Relaxed structures: TlInV2O6

The Tl and In atoms of TlInV2O6 were arranged in different patterns on the sites that they share. All patterns used one cell of 20 atoms with 4 of these sites, and the atoms and the lattice relaxed.

TlInV2O6 (R3), relaxed in PBEsol (Quantum ESPRESSO) (doubtful):
{"group": "R3", "cell": {"a": 5.873, "c": 23.708}, "sites": [["In", "3a", 0, 0, 0.4373], ["O", "9b", 0.0235, 0.5995, 0.7379], ["O", "9b", 0.0933, 0.3593, 0.598], ["Tl", "3a", 0, 0, 0.5517], ["V", "3a", 0, 0, 0.0572], ["V", "3a", 0, 0, 0.9463]]}

TlInV2O6 (R-3), R-3 order with 0% unlike pairs, relaxed in PBEsol (Quantum ESPRESSO) (doubtful):
{"group": "R-3", "cell": {"a": 5.853, "c": 47.663}, "sites": [["In", "6c", 0, 0, 0.4715], ["O", "18f", 0.0207, 0.5894, 0.8809], ["O", "18f", 0.029, 0.6138, 0.3826], ["Tl", "6c", 0, 0, 0.0286], ["V", "6c", 0, 0, 0.2215], ["V", "6c", 0, 0, 0.2767]]}
